Relaxed structures: InScAl2O6

In InScAl2O6, every O atom was replaced by S or Se. Each began in the structure of InScAl2O6, and the atoms and the lattice relaxed within its symmetry.

InScAl2O6 (Cm), relaxed in PBEsol (Quantum ESPRESSO):
{"group": "Cm", "cell": {"a": 11.852, "b": 3.115, "c": 5.866, "beta": 96.29}, "sites": [["Al", "2a", 0.1058, 0, 0.8268], ["Al", "2a", 0.1516, 0.5, 0.3465], ["In", "2a", 0.4282, 0.5, 0.1393], ["O", "2a", 0.0239, 0.5, 0.81], ["O", "2a", 0.1366, 0, 0.1326], ["O", "2a", 0.168, 0, 0.5662], ["O", "2a", 0.3075, 0.5, 0.3796], ["O", "2a", 0.3291, 0.5, 0.838], ["O", "2a", 0.4927, 0, 0.3479], ["Sc", "2a", 0.3566, 0, 0.613]]}

InScAl2O6 (Cm), relaxed in LDA (CP2K):
{"group": "Cm", "cell": {"a": 11.65, "b": 3.081, "c": 5.832, "beta": 95.84}, "sites": [["Al", "2a", 0.1095, 0, 0.8294], ["Al", "2a", 0.1513, 0.5, 0.3491], ["In", "2a", 0.4289, 0.5, 0.1339], ["O", "2a", 0.0245, 0.5, 0.8135], ["O", "2a", 0.1362, 0, 0.1338], ["O", "2a", 0.1674, 0, 0.5648], ["O", "2a", 0.3073, 0.5, 0.379], ["O", "2a", 0.3249, 0.5, 0.8352], ["O", "2a", 0.4922, 0, 0.3515], ["Sc", "2a", 0.3578, 0, 0.6098]]}

InScAl2S6 (Cm), relaxed in PBEsol (Quantum ESPRESSO):
{"group": "Cm", "cell": {"a": 15.505, "b": 3.72, "c": 7.195, "beta": 101.01}, "sites": [["Al", "2a", 0.339, 0, 0.6901], ["Al", "2a", 0.4068, 0.5, 0.1936], ["In", "2a", 0.0814, 0, 0.8301], ["S", "2a", 0.181, 0, 0.5884], ["S", "2a", 0.1865, 0, 0.1219], ["S", "2a", 0.328, 0.5, 0.8935], ["S", "2a", 0.3327, 0.5, 0.443], ["S", "2a", 0.4916, 0, 0.6909], ["S", "2a", 0.4932, 0, 0.2109], ["Sc", "2a", 0.1599, 0.5, 0.3376]]}

InScAl2S6 (Cm), relaxed in LDA (CP2K):
{"group": "Cm", "cell": {"a": 15.346, "b": 3.684, "c": 7.138, "beta": 100.71}, "sites": [["Al", "2a", 0.339, 0, 0.6905], ["Al", "2a", 0.4069, 0.5, 0.192], ["In", "2a", 0.0809, 0, 0.8338], ["S", "2a", 0.1809, 0, 0.5894], ["S", "2a", 0.1878, 0, 0.1239], ["S", "2a", 0.3265, 0.5, 0.8942], ["S", "2a", 0.3327, 0.5, 0.4424], ["S", "2a", 0.4916, 0, 0.6874], ["S", "2a", 0.4938, 0, 0.2072], ["Sc", "2a", 0.1597, 0.5, 0.3392]]}

InScAl2Se6 (Cm), relaxed in PBEsol (Quantum ESPRESSO):
{"group": "Cm", "cell": {"a": 16.316, "b": 3.895, "c": 7.573, "beta": 101.04}, "sites": [["Al", "2a", 0.3398, 0, 0.6949], ["Al", "2a", 0.4078, 0.5, 0.1926], ["In", "2a", 0.0809, 0, 0.8354], ["Sc", "2a", 0.1599, 0.5, 0.3398], ["Se", "2a", 0.1801, 0, 0.5898], ["Se", "2a", 0.1892, 0, 0.1239], ["Se", "2a", 0.3214, 0.5, 0.8966], ["Se", "2a", 0.3327, 0.5, 0.4434], ["Se", "2a", 0.4922, 0, 0.6834], ["Se", "2a", 0.496, 0, 0.2002]]}

InScAl2Se6 (Cm), relaxed in LDA (CP2K):
{"group": "Cm", "cell": {"a": 16.205, "b": 3.868, "c": 7.521, "beta": 100.95}, "sites": [["Al", "2a", 0.3397, 0, 0.696], ["Al", "2a", 0.4085, 0.5, 0.1923], ["In", "2a", 0.0806, 0, 0.8353], ["Sc", "2a", 0.1602, 0.5, 0.3395], ["Se", "2a", 0.18, 0, 0.5895], ["Se", "2a", 0.1895, 0, 0.1243], ["Se", "2a", 0.3205, 0.5, 0.898], ["Se", "2a", 0.3328, 0.5, 0.443], ["Se", "2a", 0.4916, 0, 0.6817], ["Se", "2a", 0.4967, 0, 0.2004]]}
